Relaxed structures: TaRh2Ni

In TaRh2Ni, every Rh atom was replaced by Co, Pd or Ir. Each began in the structure of TaRh2Ni, and the atoms and the lattice relaxed within its symmetry.

TaRh2Ni (P4/mmm), relaxed in r2SCAN-L (VASP):
{"group": "P4/mmm", "cell": {"a": 3.876, "c": 3.716}, "sites": [["Ni", "1c", 0.5, 0.5, 0], ["Rh", "2e", 0, 0.5, 0.5], ["Ta", "1a", 0, 0, 0]]}

TaRh2Ni (P4/mmm), relaxed in HSE06 (our DFT code):
{"group": "P4/mmm", "cell": {"a": 3.845, "c": 3.67}, "sites": [["Ni", "1c", 0.5, 0.5, 0], ["Rh", "2e", 0, 0.5, 0.5], ["Ta", "1a", 0, 0, 0]]}

TaRh2Ni (P4/mmm), relaxed in HSE12s (our DFT code):
{"group": "P4/mmm", "cell": {"a": 3.837, "c": 3.655}, "sites": [["Ni", "1c", 0.5, 0.5, 0], ["Rh", "2e", 0, 0.5, 0.5], ["Ta", "1a", 0, 0, 0]]}

TaCo2Ni (P4/mmm), spin-polarized, relaxed in r2SCAN-L (VASP):
{"group": "P4/mmm", "cell": {"a": 3.679, "c": 3.547}, "sites": [["Co", "2e", 0, 0.5, 0.5], ["Ni", "1c", 0.5, 0.5, 0], ["Ta", "1a", 0, 0, 0]]}

TaCo2Ni (P4/mmm), spin-polarized, relaxed in HSE06 (our DFT code):
{"group": "P4/mmm", "cell": {"a": 3.655, "c": 3.616}, "sites": [["Co", "2e", 0, 0.5, 0.5], ["Ni", "1c", 0.5, 0.5, 0], ["Ta", "1a", 0, 0, 0]]}

TaPd2Ni (P4/mmm), spin-polarized, relaxed in PBEsol (our DFT code):
{"group": "P4/mmm", "cell": {"a": 3.814, "c": 3.873}, "sites": [["Ni", "1c", 0.5, 0.5, 0], ["Pd", "2e", 0, 0.5, 0.5], ["Ta", "1a", 0, 0, 0]]}

TaPd2Ni (P4/mmm), spin-polarized, relaxed in r2SCAN-L (VASP):
{"group": "P4/mmm", "cell": {"a": 3.851, "c": 3.935}, "sites": [["Ni", "1c", 0.5, 0.5, 0], ["Pd", "2e", 0, 0.5, 0.5], ["Ta", "1a", 0, 0, 0]]}

TaPd2Ni (P4/mmm), spin-polarized, relaxed in HSE06 (our DFT code):
{"group": "P4/mmm", "cell": {"a": 3.826, "c": 3.901}, "sites": [["Ni", "1c", 0.5, 0.5, 0], ["Pd", "2e", 0, 0.5, 0.5], ["Ta", "1a", 0, 0, 0]]}

TaPd2Ni (P4/mmm), spin-polarized, relaxed in HSE12s (our DFT code):
{"group": "P4/mmm", "cell": {"a": 3.824, "c": 3.893}, "sites": [["Ni", "1c", 0.5, 0.5, 0], ["Pd", "2e", 0, 0.5, 0.5], ["Ta", "1a", 0, 0, 0]]}

TaIr2Ni (P4/mmm), relaxed in PBEsol (our DFT code):
{"group": "P4/mmm", "cell": {"a": 3.866, "c": 3.711}, "sites": [["Ir", "2e", 0, 0.5, 0.5], ["Ni", "1c", 0.5, 0.5, 0], ["Ta", "1a", 0, 0, 0]]}

TaIr2Ni (P4/mmm), relaxed in LDA (VASP):
{"group": "P4/mmm", "cell": {"a": 3.85, "c": 3.698}, "sites": [["Ir", "2e", 0, 0.5, 0.5], ["Ni", "1c", 0.5, 0.5, 0], ["Ta", "1a", 0, 0, 0]]}

TaIr2Ni (P4/mmm), relaxed in r2SCAN-L (VASP):
{"group": "P4/mmm", "cell": {"a": 3.915, "c": 3.729}, "sites": [["Ir", "2e", 0, 0.5, 0.5], ["Ni", "1c", 0.5, 0.5, 0], ["Ta", "1a", 0, 0, 0]]}

TaIr2Ni (P4/mmm), relaxed in HSE06 (our DFT code):
{"group": "P4/mmm", "cell": {"a": 3.888, "c": 3.679}, "sites": [["Ir", "2e", 0, 0.5, 0.5], ["Ni", "1c", 0.5, 0.5, 0], ["Ta", "1a", 0, 0, 0]]}

TaIr2Ni (P4/mmm), relaxed in HSE12s (our DFT code):
{"group": "P4/mmm", "cell": {"a": 3.883, "c": 3.663}, "sites": [["Ir", "2e", 0, 0.5, 0.5], ["Ni", "1c", 0.5, 0.5, 0], ["Ta", "1a", 0, 0, 0]]}

TaCo2Ni (P4/mmm), held on the lattice of TaRh2Ni, spin-polarized, relaxed in r2SCAN (our DFT code):
{"group": "P4/mmm", "cell": {"a": 3.854, "c": 3.688}, "sites": [["Co", "2e", 0, 0.5, 0.5], ["Ni", "1c", 0.5, 0.5, 0], ["Ta", "1a", 0, 0, 0]]}

TaCo2Ni (P4/mmm), held on the lattice of TaRh2Ni, spin-polarized, relaxed in PBEsol (our DFT code):
{"group": "P4/mmm", "cell": {"a": 3.832, "c": 3.685}, "sites": [["Co", "2e", 0, 0.5, 0.5], ["Ni", "1c", 0.5, 0.5, 0], ["Ta", "1a", 0, 0, 0]]}

TaCo2Ni (P4/mmm), held on the lattice of TaRh2Ni, spin-polarized, relaxed in r2SCAN-L (VASP):
{"group": "P4/mmm", "cell": {"a": 3.876, "c": 3.716}, "sites": [["Co", "2e", 0, 0.5, 0.5], ["Ni", "1c", 0.5, 0.5, 0], ["Ta", "1a", 0, 0, 0]]}
